Relaxed structures: Mg2Sc2Pd3Pt9

The Pt and Pd atoms of Mg2Sc2Pd3Pt9 were arranged in different patterns on the sites that they share. All patterns used one cell of 16 atoms with 12 of these sites, and the atoms and the lattice relaxed.

Mg2Sc2Pd3Pt9 (Fmm2), relaxed in PBEsol:
{"group": "Fmm2", "cell": {"a": 7.849, "b": 7.895, "c": 15.659}, "sites": [["Mg", "8d", 0.2486, 0, 0.4998], ["Pd", "4a", 0, 0, 0.3773], ["Pd", "4a", 0, 0, 0.6236], ["Pd", "4a", 0, 0, 0.8752], ["Pt", "4a", 0, 0, 0.1239], ["Pt", "8b", 0.25, 0.25, 0.1245], ["Pt", "8b", 0.25, 0.25, 0.3757], ["Pt", "8c", 0, 0.2479, 0.9997], ["Pt", "8c", 0, 0.2489, 0.2502], ["Sc", "8d", 0.2498, 0, 0.75]]}

Mg2Sc2Pd3Pt9 (Cm), Cm order with 42% unlike pairs, relaxed in PBEsol:
{"group": "Cm", "cell": {"a": 7.864, "b": 7.846, "c": 8.789, "beta": 116.54}, "sites": [["Mg", "4b", 0, 0.2492, 0.4997], ["Pd", "2a", 0.0001, 0, 0.999], ["Pd", "2a", 0.2488, 0.5, 0.5009], ["Pd", "2a", 0.3761, 0.5, 0.2521], ["Pt", "2a", 0.0002, 0.5, 0.0019], ["Pt", "2a", 0.1229, 0, 0.7464], ["Pt", "2a", 0.1255, 0.5, 0.7504], ["Pt", "2a", 0.251, 0, 0.4983], ["Pt", "2a", 0.3755, 0, 0.2514], ["Pt", "4b", 0.1256, 0.2497, 0.2513], ["Pt", "4b", 0.3745, 0.2505, 0.7489], ["Sc", "4b", 0.2498, 0.2497, 0.9999]]}

Mg2Sc2Pd3Pt9 (Cm), Cm order with 33% unlike pairs, relaxed in r2SCAN:
{"group": "Cm", "cell": {"a": 16.749, "b": 5.593, "c": 5.595, "beta": 109.46}, "sites": [["Mg", "2a", 0.2499, 0, 0.2485], ["Mg", "2a", 0.2499, 0.5, 0.7517], ["Pd", "2a", 0.0006, 0.5, 0.002], ["Pd", "4b", 0.1263, 0.2499, 0.8766], ["Pt", "2a", 0.0003, 0, 0.4984], ["Pt", "2a", 0.2488, 0.5, 0.2527], ["Pt", "2a", 0.2503, 0, 0.7467], ["Pt", "4b", 0.1263, 0.2503, 0.3766], ["Pt", "4b", 0.3726, 0.2496, 0.1222], ["Pt", "4b", 0.3751, 0.2496, 0.6253], ["Sc", "2a", 0.4997, 0, 0.4981], ["Sc", "2a", 0.4997, 0.5, 0.0007]]}

Mg2Sc2Pd3Pt9 (Cm), Cm order with 33% unlike pairs, relaxed in PBEsol:
{"group": "Cm", "cell": {"a": 16.646, "b": 5.56, "c": 5.56, "beta": 109.49}, "sites": [["Mg", "2a", 0.2504, 0, 0.248], ["Mg", "2a", 0.2504, 0.5, 0.7525], ["Pd", "2a", 0.4995, 0, 0.9983], ["Pd", "4b", 0.3739, 0.2501, 0.1236], ["Pt", "2a", 0.2497, 0.5, 0.2531], ["Pt", "2a", 0.2511, 0, 0.7475], ["Pt", "2a", 0.4997, 0.5, 0.5013], ["Pt", "4b", 0.1249, 0.2503, 0.3747], ["Pt", "4b", 0.1268, 0.2504, 0.8772], ["Pt", "4b", 0.374, 0.2497, 0.6239], ["Sc", "2a", 0.0001, 0, 0.9996], ["Sc", "2a", 0.0001, 0.5, 0.501]]}
